CdHg3PbSe5 (Imm2)

CdHg3PbSe5 was modelled from CdHg3ZnSe5 (Imm2; itself made from CdHg4Se5 by substitution) by replacing Zn by Pb.

VASP relaxed the cell in r2SCAN, with PBE PAW potentials (Se, Cd, Hg, Pb_d), a 450 eV cutoff, Gaussian smearing of 0.02 eV. That geometry also served for the hybrid HSE06 (VASP). A copy was also relaxed with PBEsol (VASP).

Computing times, on virtual CPUs of a shared Intel Xeon server
Method | k-points | One run
r2SCAN (VASP) | 6×6×6 | 4.4 min on 12 CPUs
PBEsol (VASP) | 6×6×6 | 2.9 min on 2 CPUs
rMS-RPBEl (VASP) | 6×6×6 | 8.4 min on 4 CPUs
PBE0 (VASP) | 3×3×3 | 5.2 min on 16 CPUs
HSE06 (VASP) | 3×3×3 | 4.8 min on 16 CPUs
One run is the wall time to compute the 10-atom cell from scratch, at fixed geometry with those k-points, plus any analysis of its bands, orbitals and charges, which differs between methods.

A machine-learned potential finds that this structure, once disturbed, distorts and gains at least 17 meV per atom. Spin-orbit coupling is left out of the properties listed below, though the crystal holds Hg and Pb.

Band gap (eV): r2SCAN gives 0.40, HSE06 gives 0.76, PBEsol gives 0.13
Formation energy (eV/atom): r2SCAN gives −0.362, PBEsol gives −0.266
Volume per atom (Å³): r2SCAN gives 31.38, PBEsol gives 30.65
Harmonic-mean electron mass (m_e): r2SCAN gives 0.122

In r2SCAN the gap is direct; the valence edge is mainly Se p. PBE0 typically makes a semiconductor's gap 0.5 eV too wide. The hybrid PBE0 in the program VASP disagrees on the band gap, giving 1.12 eV.

At 0 K, the machine-learned potential PET-MAD-S 1.6 finds a vibration that is very soft or unstable.

The crystal is orthorhombic (Imm2). Its primitive cell in extended XYZ format, in Å:
10
Lattice="0 -4.4393 0 -4.4403 0 0 2.2201 -2.2197 -15.9201" pbc="T T T"
Pb 0 -4.439 -9.558
Se -2.22 -4.439 -7.624
Se 0 -2.22 -11.492
Se -2.22 -4.439 -14.527
Se -2.22 -4.439 -1.563
Se 0 -2.22 -4.594
Cd -2.22 -2.22 -0.084
Hg 0 -4.439 -3.082
Hg -2.22 -2.22 -6.105
Hg -2.22 -2.22 -13.011